Relaxed structures from a DFT study of interstitial Co in Ge (Fd-3m)

They can include metastable forms and reference structures, such as a clean host or a free molecule. Learned potentials proposed many of the starting structures, and made any amorphous part.

A periodic cell (CoGe54, charge +1, atomic moments summing to 1.9 μB), relaxed in r2SCAN:
55
Lattice="8.5147 -8.5147 0 8.5147 0 8.5147 0 -8.5147 8.5147" pbc="T T T"
Ge 7.795 -6.375 2.097
Ge 4.965 -3.528 2.116
Ge 2.118 -0.696 2.101
Ge 9.227 -10.628 3.538
Ge 6.375 -7.778 3.535
Ge 3.547 -4.948 3.541
Ge 7.798 -9.203 4.921
Ge 2.129 -3.529 4.948
Ge 4.96 -6.366 4.95
Ge 10.608 -6.402 4.985
Ge 7.8 -3.511 4.959
Ge 4.976 -0.682 4.956
Ge 9.222 -13.466 6.365
Ge 6.415 -10.585 6.406
Ge 12.063 -10.621 6.37
Ge 3.534 -7.781 6.37
Ge 9.181 -7.812 6.4
Ge 6.372 -4.936 6.372
Ge 7.802 -12.059 7.778
Ge 4.94 -9.2 7.782
Ge 10.659 -9.192 7.775
Ge 2.105 -6.381 7.784
Ge 13.486 -6.371 7.789
Ge 7.797 -6.339 7.781
Ge 4.97 -3.511 7.789
Ge 10.637 -3.522 7.788
Ge 7.806 -0.692 7.786
Ge 9.217 -16.306 9.218
Ge 6.38 -13.458 9.218
Ge 12.056 -13.472 9.188
Ge 3.547 -10.629 9.22
Ge 9.185 -10.576 9.168
Ge 14.903 -10.617 9.213
Ge 6.407 -7.805 9.177
Ge 12.061 -7.78 9.219
Ge 9.229 -4.946 9.217
Ge 10.587 -11.977 10.571
Ge 7.793 -9.194 10.629
Ge 13.488 -9.201 10.612
Ge 4.998 -6.401 10.584
Ge 10.642 -6.366 10.628
Ge 7.808 -3.517 10.611
Ge 14.915 -13.453 12.043
Ge 9.185 -13.45 12.046
Co 11.908 -13.426 11.982
Ge 12.06 -16.324 12.052
Ge 6.382 -10.619 12.056
Ge 12.063 -10.595 12.063
Ge 9.22 -7.779 12.054
Ge 13.517 -12.009 13.496
Ge 10.622 -9.206 13.472
Ge 7.791 -6.374 13.465
Ge 14.902 -16.301 14.901
Ge 12.065 -13.458 14.913
Ge 9.222 -10.625 14.9

A periodic cell (CoGe54, atomic moments summing to 1.1 μB), relaxed in r2SCAN:
55
Lattice="8.5147 -8.5147 0 8.5147 0 8.5147 0 -8.5147 8.5147" pbc="T T T"
Ge 7.823 -6.407 2.127
Ge 4.979 -3.56 2.12
Ge 2.138 -0.717 2.119
Ge 9.232 -10.65 3.544
Ge 6.42 -7.806 3.586
Ge 3.561 -4.978 3.55
Ge 2.136 -3.555 4.945
Ge 4.979 -0.716 4.946
Ge 7.827 -9.245 4.977
Ge 4.978 -6.389 4.971
Ge 10.667 -6.405 4.97
Ge 7.809 -3.559 4.97
Ge 9.23 -13.481 6.375
Ge 6.402 -10.658 6.402
Ge 12.071 -10.648 6.357
Ge 3.561 -7.823 6.379
Ge 9.253 -7.826 6.401
Ge 6.414 -4.992 6.403
Ge 4.984 -3.56 7.733
Ge 7.818 -12.078 7.806
Ge 4.979 -9.234 7.799
Ge 10.666 -9.247 7.813
Ge 2.119 -6.409 7.765
Ge 7.83 -6.409 7.812
Ge 13.496 -6.402 7.807
Ge 10.654 -3.559 7.796
Ge 7.83 -0.698 7.767
Ge 9.235 -16.327 9.221
Ge 12.046 -13.558 9.207
Ge 6.402 -13.498 9.234
Ge 3.557 -10.652 9.225
Ge 9.226 -10.657 9.236
Ge 14.973 -10.621 9.208
Ge 6.402 -7.824 9.229
Ge 12.077 -7.806 9.237
Ge 9.243 -4.976 9.229
Co 12.775 -11.373 9.931
Ge 7.814 -9.237 10.637
Ge 4.982 -6.41 10.628
Ge 10.656 -6.391 10.636
Ge 7.825 -3.556 10.628
Ge 10.595 -12.108 10.655
Ge 13.529 -9.179 10.655
Ge 12.075 -16.328 12.057
Ge 9.224 -13.515 12.094
Ge 14.903 -13.482 12.053
Ge 6.399 -10.656 12.064
Ge 12.07 -10.652 12.13
Ge 9.227 -7.804 12.054
Ge 13.496 -12.078 13.503
Ge 10.642 -9.221 13.462
Ge 7.806 -6.385 13.464
Ge 14.904 -16.321 14.89
Ge 12.078 -13.5 14.917
Ge 9.243 -10.655 14.892

A periodic cell (CoGe54, atomic moments summing to 1 μB), relaxed in r2SCAN:
55
Lattice="8.5147 -8.5147 0 8.5147 0 8.5147 0 -8.5147 8.5147" pbc="T T T"
Ge 7.824 -6.372 2.097
Ge 4.999 -3.546 2.113
Ge 2.118 -0.648 2.125
Ge 6.408 -7.803 3.514
Ge 3.576 -4.965 3.532
Ge 9.276 -10.662 3.592
Ge 7.821 -9.217 4.93
Ge 4.997 -6.388 4.938
Ge 10.668 -6.401 4.932
Ge 7.829 -3.55 4.917
Ge 2.168 -3.56 4.97
Ge 5.004 -0.723 4.951
Ge 9.249 -13.48 6.375
Ge 6.41 -10.639 6.365
Ge 12.087 -10.642 6.377
Ge 3.564 -7.803 6.356
Ge 9.247 -7.804 6.365
Ge 6.412 -4.954 6.356
Ge 10.674 -3.564 7.662
Ge 7.828 -12.058 7.776
Ge 4.977 -9.22 7.769
Ge 10.662 -9.223 7.778
Ge 2.155 -6.382 7.771
Ge 7.828 -6.37 7.767
Ge 13.52 -6.402 7.801
Ge 4.988 -3.549 7.77
Ge 7.85 -0.733 7.786
Ge 9.24 -16.291 9.194
Ge 6.412 -13.469 9.209
Ge 12.092 -13.485 9.202
Ge 3.595 -10.676 9.194
Ge 9.25 -10.646 9.206
Ge 14.9 -10.638 9.197
Ge 6.412 -7.802 9.192
Ge 12.076 -7.809 9.212
Ge 9.287 -4.995 9.195
Co 9.86 -2.736 9.776
Ge 10.672 -12.068 10.611
Ge 7.829 -9.223 10.608
Ge 13.494 -9.223 10.612
Ge 5.001 -6.391 10.609
Ge 10.672 -6.395 10.632
Ge 7.78 -3.517 10.634
Ge 9.257 -13.486 12.039
Ge 12.09 -10.651 12.04
Ge 6.416 -10.643 12.038
Ge 9.249 -7.81 12.039
Ge 12.116 -16.327 12.052
Ge 14.934 -13.501 12.054
Ge 10.671 -9.224 13.436
Ge 13.519 -12.061 13.45
Ge 7.841 -6.397 13.464
Ge 9.248 -10.644 14.837
Ge 14.939 -16.331 14.894
Ge 12.128 -13.522 14.863

A periodic cell (CoGe54, atomic moments summing to 2.2 μB), relaxed in r2SCAN:
55
Lattice="8.5147 -8.5147 0 8.5147 0 8.5147 0 -8.5147 8.5147" pbc="T T T"
Ge 7.818 -6.393 2.118
Ge 4.979 -3.558 2.121
Ge 2.142 -0.721 2.125
Ge 3.563 -4.978 3.547
Ge 9.245 -10.659 3.554
Ge 6.422 -7.83 3.555
Ge 4.973 -6.41 4.948
Ge 7.831 -3.553 4.945
Ge 7.829 -9.252 4.97
Ge 10.672 -6.409 4.968
Ge 2.141 -3.56 4.953
Ge 4.979 -0.722 4.954
Ge 9.226 -13.476 6.38
Ge 6.399 -10.654 6.398
Ge 12.067 -10.649 6.363
Ge 3.566 -7.805 6.402
Ge 9.244 -7.822 6.396
Ge 6.449 -5.025 6.359
Ge 4.988 -3.58 7.669
Ge 7.811 -12.069 7.797
Ge 4.977 -9.236 7.802
Ge 10.664 -9.244 7.809
Ge 2.118 -6.385 7.794
Ge 7.836 -6.417 7.81
Ge 13.486 -6.392 7.795
Ge 10.654 -3.558 7.801
Ge 7.799 -0.704 7.794
Ge 9.234 -16.333 9.232
Ge 12.14 -13.558 9.205
Ge 6.395 -13.491 9.223
Ge 3.559 -10.654 9.228
Ge 14.967 -10.718 9.215
Ge 9.198 -10.632 9.227
Ge 6.407 -7.83 9.228
Ge 12.051 -7.779 9.228
Ge 9.25 -4.987 9.229
Co 12.78 -11.37 9.931
Ge 10.603 -12.012 10.649
Ge 7.804 -9.228 10.635
Ge 5.004 -6.437 10.636
Ge 10.648 -6.384 10.636
Ge 7.857 -3.582 10.638
Ge 13.435 -9.175 10.652
Ge 12.081 -16.337 12.068
Ge 9.256 -13.509 12.07
Ge 14.905 -13.484 12.055
Ge 6.399 -10.656 12.063
Ge 9.219 -7.798 12.054
Ge 12.073 -10.632 12.192
Ge 13.503 -12.079 13.503
Ge 10.609 -9.192 13.503
Ge 7.811 -6.391 13.469
Ge 14.896 -16.319 14.894
Ge 12.074 -13.491 14.91
Ge 9.224 -10.66 14.918

A periodic cell (CoGe54, charge -1), relaxed in r2SCAN:
55
Lattice="8.5147 -8.5147 0 8.5147 0 8.5147 0 -8.5147 8.5147" pbc="T T T"
Ge 7.817 -6.369 2.171
Ge 4.997 -3.561 2.15
Ge 2.144 -0.714 2.161
Ge 9.243 -10.648 3.599
Ge 6.423 -7.8 3.623
Ge 3.57 -4.973 3.584
Ge 7.84 -9.233 5.031
Ge 4.983 -6.38 5.014
Ge 10.671 -6.389 5.019
Ge 2.154 -3.562 4.988
Ge 7.82 -3.54 5.01
Ge 4.996 -0.718 4.987
Ge 9.245 -13.482 6.428
Ge 6.408 -10.673 6.421
Ge 12.085 -10.651 6.392
Ge 3.559 -7.82 6.423
Ge 6.393 -4.95 6.449
Ge 9.246 -7.794 6.461
Ge 4.988 -9.242 7.818
Ge 10.685 -9.242 7.784
Ge 2.142 -6.402 7.823
Ge 10.667 -3.552 7.819
Ge 7.827 -0.707 7.827
Ge 7.865 -12.041 7.857
Ge 7.815 -6.376 7.865
Ge 13.47 -6.422 7.857
Ge 4.954 -3.527 7.871
Ge 6.412 -13.49 9.234
Ge 9.233 -16.316 9.272
Ge 12.069 -13.519 9.263
Ge 3.568 -10.65 9.262
Ge 9.252 -10.609 9.307
Ge 14.926 -10.622 9.267
Ge 6.387 -7.818 9.264
Ge 12.033 -7.794 9.318
Ge 9.237 -4.937 9.272
Co 11.611 -10.162 9.795
Ge 10.654 -12.125 10.667
Ge 7.811 -9.216 10.67
Ge 13.558 -9.18 10.68
Ge 4.982 -6.402 10.669
Ge 10.638 -6.356 10.684
Ge 7.815 -3.532 10.672
Ge 12.08 -16.325 12.111
Ge 9.244 -13.479 12.128
Ge 14.926 -13.495 12.087
Ge 6.411 -10.644 12.092
Ge 12.072 -10.627 12.104
Ge 9.244 -7.812 12.098
Ge 13.5 -12.063 13.469
Ge 10.671 -9.231 13.507
Ge 7.827 -6.394 13.514
Ge 14.911 -16.321 14.945
Ge 12.108 -13.479 14.935
Ge 9.254 -10.63 14.938

A periodic cell (CoGe54, charge +1, atomic moments summing to 1.8 μB), relaxed in r2SCAN:
55
Lattice="8.5147 -8.5147 0 8.5147 0 8.5147 0 -8.5147 8.5147" pbc="T T T"
Ge 7.83 -6.391 2.152
Ge 4.985 -3.551 2.154
Ge 2.153 -0.715 2.158
Ge 9.248 -10.644 3.579
Ge 6.405 -7.771 3.607
Ge 3.573 -4.963 3.583
Ge 7.816 -9.239 4.984
Ge 4.968 -6.378 5.012
Ge 10.675 -6.379 4.984
Ge 2.147 -3.554 4.982
Ge 7.813 -3.532 5.013
Ge 4.99 -0.708 4.979
Ge 9.269 -13.499 6.411
Ge 12.095 -10.656 6.386
Ge 6.422 -10.639 6.439
Ge 3.576 -7.808 6.443
Ge 9.192 -7.754 6.384
Ge 6.401 -4.966 6.426
Ge 10.639 -9.204 7.709
Ge 7.833 -12.105 7.817
Ge 4.99 -9.233 7.843
Ge 2.149 -6.398 7.84
Ge 13.546 -6.397 7.815
Ge 10.672 -3.555 7.843
Ge 4.985 -3.546 7.835
Ge 7.839 -0.711 7.841
Ge 7.81 -6.373 7.854
Ge 9.186 -10.607 9.219
Ge 12.055 -7.754 9.22
Ge 9.252 -16.327 9.269
Ge 6.409 -13.486 9.272
Ge 12.098 -13.503 9.252
Ge 14.948 -10.663 9.254
Ge 3.57 -10.647 9.265
Ge 6.398 -7.806 9.261
Ge 9.249 -4.967 9.262
Co 11.377 -9.939 9.969
Ge 10.7 -12.123 10.717
Ge 13.569 -9.269 10.72
Ge 7.806 -9.213 10.685
Ge 4.991 -6.395 10.676
Ge 10.655 -6.375 10.686
Ge 7.84 -3.557 10.676
Ge 12.081 -16.322 12.092
Ge 9.21 -13.48 12.123
Ge 14.943 -13.503 12.084
Ge 6.399 -10.651 12.096
Ge 9.253 -7.816 12.105
Ge 12.114 -10.673 12.229
Ge 7.836 -6.397 13.512
Ge 13.56 -12.124 13.555
Ge 10.659 -9.221 13.552
Ge 14.94 -16.347 14.924
Ge 12.077 -13.501 14.953
Ge 9.247 -10.655 14.957

A periodic cell (CoGe54, charge -1), relaxed in r2SCAN:
55
Lattice="8.5147 -8.5147 0 8.5147 0 8.5147 0 -8.5147 8.5147" pbc="T T T"
Ge 7.826 -6.413 2.141
Ge 4.983 -3.561 2.124
Ge 2.131 -0.711 2.112
Ge 9.245 -10.652 3.554
Ge 6.401 -7.829 3.571
Ge 3.569 -4.977 3.566
Ge 7.825 -9.244 4.975
Ge 4.989 -6.395 4.981
Ge 10.659 -6.408 4.974
Ge 7.813 -3.573 4.985
Ge 2.148 -3.548 4.961
Ge 4.971 -0.724 4.961
Ge 9.232 -13.487 6.377
Ge 6.389 -10.668 6.387
Ge 12.088 -10.662 6.387
Ge 3.547 -7.82 6.373
Ge 9.259 -7.841 6.413
Ge 6.411 -4.995 6.437
Ge 7.81 -12.078 7.793
Ge 10.684 -9.267 7.84
Ge 4.971 -9.238 7.783
Ge 2.145 -6.38 7.787
Ge 7.837 -6.42 7.827
Ge 13.499 -6.389 7.79
Ge 4.981 -3.551 7.773
Ge 10.656 -3.551 7.779
Ge 7.806 -0.723 7.789
Ge 9.229 -16.319 9.204
Ge 6.409 -13.503 9.237
Ge 3.558 -10.654 9.225
Ge 9.211 -10.67 9.231
Ge 6.393 -7.839 9.232
Ge 12.087 -7.787 9.224
Ge 9.255 -4.97 9.227
Ge 12.074 -13.537 9.254
Ge 14.956 -10.648 9.253
Co 12.745 -11.337 9.907
Ge 10.603 -12.094 10.622
Ge 7.807 -9.247 10.638
Ge 13.508 -9.184 10.615
Ge 4.976 -6.428 10.637
Ge 10.667 -6.381 10.633
Ge 7.847 -3.551 10.634
Ge 14.888 -13.464 12.027
Ge 9.219 -7.793 12.04
Ge 12.074 -16.339 12.068
Ge 9.243 -13.501 12.083
Ge 6.399 -10.664 12.084
Ge 12.073 -10.658 12.082
Ge 10.644 -9.22 13.427
Ge 13.48 -12.062 13.47
Ge 7.797 -6.373 13.453
Ge 14.914 -16.324 14.892
Ge 12.085 -13.487 14.899
Ge 9.241 -10.639 14.882

A periodic cell (CoGe54, atomic moments summing to 1 μB), relaxed in r2SCAN:
55
Lattice="8.5147 -8.5147 0 8.5147 0 8.5147 0 -8.5147 8.5147" pbc="T T T"
Ge 7.821 -6.384 2.155
Ge 4.99 -3.554 2.158
Ge 2.149 -0.711 2.159
Ge 9.246 -10.64 3.588
Ge 6.402 -7.782 3.601
Ge 3.569 -4.966 3.589
Ge 7.813 -9.23 4.995
Ge 4.977 -6.377 5.015
Ge 10.669 -6.374 4.995
Ge 2.148 -3.554 4.986
Ge 7.816 -3.539 5.013
Ge 4.99 -0.711 4.986
Ge 9.255 -13.488 6.421
Ge 6.41 -10.652 6.428
Ge 12.083 -10.647 6.39
Ge 3.571 -7.81 6.439
Ge 9.2 -7.759 6.405
Ge 6.393 -4.952 6.443
Ge 10.648 -9.209 7.718
Ge 7.848 -12.066 7.835
Ge 4.99 -9.235 7.838
Ge 2.151 -6.394 7.833
Ge 13.502 -6.413 7.841
Ge 10.671 -3.555 7.84
Ge 7.834 -0.71 7.832
Ge 7.809 -6.37 7.864
Ge 4.966 -3.526 7.859
Ge 9.246 -16.32 9.265
Ge 6.409 -13.485 9.254
Ge 12.096 -13.519 9.261
Ge 14.962 -10.656 9.262
Ge 3.57 -10.647 9.268
Ge 9.232 -10.604 9.259
Ge 6.41 -7.825 9.27
Ge 12.042 -7.797 9.268
Ge 9.262 -4.973 9.274
Co 11.505 -10.071 9.804
Ge 10.705 -12.124 10.7
Ge 13.566 -9.268 10.703
Ge 7.821 -9.228 10.694
Ge 4.998 -6.409 10.673
Ge 10.664 -6.384 10.698
Ge 7.847 -3.56 10.676
Ge 12.079 -16.321 12.102
Ge 9.222 -13.477 12.114
Ge 14.924 -13.487 12.089
Ge 6.403 -10.647 12.102
Ge 9.245 -7.809 12.113
Ge 12.064 -10.624 12.167
Ge 13.511 -12.078 13.51
Ge 10.653 -9.215 13.547
Ge 7.821 -6.385 13.515
Ge 14.923 -16.332 14.937
Ge 12.089 -13.49 14.948
Ge 9.25 -10.648 14.954

A periodic cell (CoGe128, charge +2, atomic moments summing to 1.1 μB), relaxed in r2SCAN:
129
Lattice="11.353 -11.353 0 11.353 0 11.353 0 -11.353 11.353" pbc="T T T"
Ge 10.645 -9.22 2.13
Ge 7.805 -6.387 2.132
Ge 4.97 -3.544 2.129
Ge 2.121 -0.714 2.128
Ge 9.224 -10.637 3.545
Ge 6.386 -7.805 3.55
Ge 3.553 -4.966 3.544
Ge 12.063 -13.481 3.555
Ge 10.644 -12.054 4.964
Ge 7.805 -9.222 4.967
Ge 13.468 -9.227 4.969
Ge 4.969 -6.384 4.967
Ge 10.639 -6.386 4.968
Ge 7.805 -3.551 4.967
Ge 2.136 -3.548 4.964
Ge 4.963 -0.723 4.969
Ge 12.077 -16.317 6.385
Ge 9.228 -13.467 6.384
Ge 14.901 -13.489 6.389
Ge 6.386 -10.64 6.386
Ge 12.055 -10.643 6.389
Ge 3.552 -7.804 6.386
Ge 9.222 -7.805 6.387
Ge 6.386 -4.968 6.386
Ge 10.66 -14.885 7.787
Ge 7.803 -12.059 7.805
Ge 13.482 -12.062 7.798
Ge 4.969 -9.222 7.805
Ge 10.638 -9.224 7.809
Ge 16.323 -9.22 7.8
Ge 2.133 -6.389 7.806
Ge 7.806 -6.384 7.804
Ge 13.459 -6.388 7.816
Ge 4.967 -3.553 7.809
Ge 10.644 -3.546 7.801
Ge 7.803 -0.731 7.815
Ge 12.078 -19.149 9.242
Ge 9.246 -16.3 9.2
Ge 14.899 -16.323 9.224
Ge 6.395 -13.465 9.243
Ge 12.069 -13.476 9.225
Ge 17.733 -13.489 9.23
Ge 3.55 -10.641 9.22
Ge 9.221 -10.645 9.224
Ge 14.899 -10.645 9.215
Ge 6.387 -7.804 9.221
Ge 12.055 -7.81 9.231
Ge 9.226 -4.965 9.219
Ge 10.637 -17.741 10.642
Ge 7.803 -14.909 10.64
Ge 13.483 -14.902 10.642
Ge 10.642 -12.063 10.641
Ge 16.322 -12.056 10.638
Ge 7.803 -9.222 10.642
Ge 13.488 -9.223 10.639
Ge 4.969 -6.389 10.642
Ge 10.646 -6.38 10.64
Ge 7.811 -3.546 10.639
Ge 4.961 -12.049 10.655
Ge 2.14 -9.23 10.653
Ge 19.158 -9.231 10.662
Ge 16.312 -6.385 10.663
Ge 13.471 -3.541 10.656
Ge 10.649 -0.72 10.656
Ge 17.738 -16.312 12.045
Ge 12.073 -10.65 12.05
Ge 9.232 -7.805 12.044
Ge 12.061 -21.994 12.064
Ge 9.223 -19.155 12.064
Ge 14.907 -19.155 12.064
Ge 6.389 -16.321 12.064
Ge 12.052 -16.314 12.053
Ge 3.549 -13.48 12.065
Ge 9.23 -13.494 12.051
Ge 14.896 -13.47 12.05
Ge 20.575 -13.488 12.068
Ge 6.389 -10.634 12.066
Ge 17.733 -10.644 12.067
Ge 14.899 -7.811 12.067
Ge 12.057 -4.968 12.068
Ge 13.466 -17.747 13.465
Ge 10.642 -14.902 13.485
Ge 16.339 -14.876 13.462
Ge 7.796 -12.079 13.463
Ge 13.484 -12.061 13.487
Ge 19.163 -12.054 13.476
Ge 4.945 -9.243 13.505
Ge 10.669 -9.206 13.461
Ge 16.319 -9.224 13.488
Ge 7.82 -6.372 13.456
Ge 13.49 -6.38 13.476
Ge 10.646 -3.545 13.491
Ge 14.883 -16.289 14.83
Ge 9.258 -10.665 14.826
Ge 14.885 -22.012 14.919
Ge 12.059 -19.155 14.901
Ge 17.752 -19.151 14.85
Ge 9.223 -16.321 14.9
Ge 20.575 -16.323 14.905
Ge 6.389 -13.485 14.901
Ge 12.063 -13.483 14.896
Ge 17.741 -13.459 14.891
Ge 14.901 -10.644 14.905
Ge 12.085 -7.803 14.89
Ge 16.214 -17.677 16.345
Ge 13.485 -14.904 16.324
Ge 19.165 -14.868 16.306
Ge 10.642 -12.059 16.323
Ge 16.32 -12.06 16.326
Ge 7.865 -9.335 16.337
Ge 13.485 -9.223 16.325
Ge 10.677 -6.38 16.305
Co 18.451 -18.446 17.032
Ge 20.683 -19.221 17.713
Ge 12.059 -16.32 17.734
Ge 17.678 -16.208 17.721
Ge 9.223 -13.483 17.733
Ge 14.902 -13.485 17.736
Ge 12.058 -10.639 17.735
Ge 17.732 -22.029 17.753
Ge 14.868 -19.163 17.754
Ge 19.145 -17.745 19.211
Ge 16.286 -14.879 19.233
Ge 13.481 -12.061 19.162
Ge 10.661 -9.254 19.229
Ge 20.558 -22.021 20.598
Ge 17.724 -19.172 20.604
Ge 14.875 -16.338 20.598
Ge 12.06 -13.482 20.572

A periodic cell (CoGe128, charge +1, atomic moments summing to 1.9 μB), relaxed in r2SCAN:
129
Lattice="11.353 -11.353 0 11.353 0 11.353 0 -11.353 11.353" pbc="T T T"
Ge 10.643 -9.222 2.134
Ge 7.805 -6.388 2.135
Ge 4.963 -3.548 2.123
Ge 2.13 -0.712 2.124
Ge 12.063 -13.479 3.546
Ge 3.549 -4.968 3.543
Ge 9.225 -10.639 3.551
Ge 6.387 -7.806 3.55
Ge 4.932 -0.744 4.93
Ge 10.645 -12.062 4.964
Ge 7.807 -9.223 4.969
Ge 13.475 -9.225 4.968
Ge 4.966 -6.386 4.964
Ge 10.64 -6.388 4.968
Ge 7.802 -3.554 4.968
Ge 2.13 -3.548 4.962
Ge 12.07 -16.311 6.393
Ge 9.226 -13.475 6.386
Ge 14.892 -13.488 6.394
Ge 6.388 -10.639 6.386
Ge 12.057 -10.642 6.386
Ge 3.552 -7.804 6.385
Ge 9.223 -7.805 6.386
Ge 6.384 -4.971 6.385
Ge 10.643 -14.896 7.805
Ge 7.809 -12.057 7.803
Ge 13.476 -12.061 7.805
Ge 4.972 -9.221 7.804
Ge 10.639 -9.226 7.804
Ge 16.295 -9.224 7.803
Ge 2.136 -6.386 7.803
Ge 7.803 -6.39 7.803
Ge 13.473 -6.388 7.804
Ge 4.967 -3.554 7.803
Ge 10.638 -3.553 7.806
Ge 7.805 -0.73 7.805
Ge 12.068 -19.146 9.232
Ge 9.235 -16.316 9.234
Ge 14.901 -16.319 9.228
Ge 6.392 -13.476 9.219
Ge 12.061 -13.48 9.228
Ge 17.726 -13.485 9.231
Ge 14.896 -10.653 9.235
Ge 3.553 -10.637 9.222
Ge 9.224 -10.641 9.225
Ge 6.385 -7.803 9.224
Ge 12.055 -7.806 9.221
Ge 9.217 -4.97 9.22
Ge 10.652 -17.733 10.649
Ge 7.807 -14.894 10.642
Ge 13.482 -14.9 10.643
Ge 4.969 -12.062 10.639
Ge 10.642 -12.06 10.643
Ge 16.314 -12.07 10.649
Ge 2.136 -9.222 10.642
Ge 7.805 -9.223 10.639
Ge 13.474 -9.225 10.641
Ge 4.969 -6.386 10.643
Ge 10.641 -6.384 10.639
Ge 7.803 -3.553 10.642
Ge 13.481 -3.547 10.643
Ge 19.16 -9.225 10.667
Ge 16.28 -6.347 10.678
Ge 10.676 -0.742 10.675
Ge 12.07 -21.984 12.067
Ge 14.902 -19.152 12.063
Ge 9.235 -19.145 12.065
Ge 6.398 -16.311 12.068
Ge 12.067 -16.314 12.066
Ge 17.732 -16.317 12.063
Ge 3.549 -13.478 12.055
Ge 9.228 -13.478 12.063
Ge 14.895 -13.485 12.067
Ge 20.565 -13.488 12.068
Ge 17.728 -10.654 12.065
Ge 6.387 -10.641 12.055
Ge 12.06 -10.646 12.063
Ge 9.221 -7.804 12.055
Ge 14.892 -7.818 12.069
Ge 12.059 -4.966 12.057
Ge 13.484 -17.737 13.483
Ge 10.642 -14.901 13.483
Ge 16.321 -14.897 13.485
Ge 7.803 -12.06 13.476
Ge 13.481 -12.061 13.483
Ge 19.16 -12.059 13.488
Ge 4.969 -9.226 13.475
Ge 10.64 -9.222 13.475
Ge 16.322 -9.226 13.488
Ge 7.805 -6.386 13.475
Ge 13.481 -6.383 13.477
Ge 10.648 -3.546 13.48
Ge 14.891 -21.985 14.891
Ge 12.062 -19.151 14.901
Ge 17.728 -19.147 14.893
Ge 9.227 -16.319 14.902
Ge 14.897 -16.313 14.899
Ge 20.566 -16.309 14.89
Ge 6.394 -13.491 14.889
Ge 12.066 -13.485 14.896
Ge 17.737 -13.478 14.903
Ge 9.233 -10.652 14.896
Ge 14.901 -10.647 14.903
Ge 12.07 -7.813 14.889
Ge 16.316 -17.734 16.314
Ge 13.481 -14.899 16.324
Ge 19.161 -14.893 16.322
Ge 10.649 -12.068 16.314
Ge 16.324 -12.059 16.323
Ge 7.803 -9.223 16.299
Ge 13.487 -9.221 16.32
Ge 10.677 -6.351 16.284
Ge 17.701 -22.032 17.703
Ge 14.894 -19.146 17.727
Ge 20.613 -19.122 17.703
Ge 12.058 -16.319 17.734
Ge 17.729 -16.314 17.727
Ge 9.232 -13.485 17.726
Ge 14.901 -13.477 17.735
Ge 12.067 -10.652 17.726
Co 19.121 -20.542 19.17
Ge 19.159 -17.716 19.157
Ge 16.324 -14.892 19.157
Ge 13.488 -12.058 19.16
Ge 10.665 -9.225 19.159
Ge 20.609 -22.029 20.609
Ge 17.698 -19.118 20.618
Ge 14.89 -16.308 20.561
Ge 12.069 -13.488 20.564
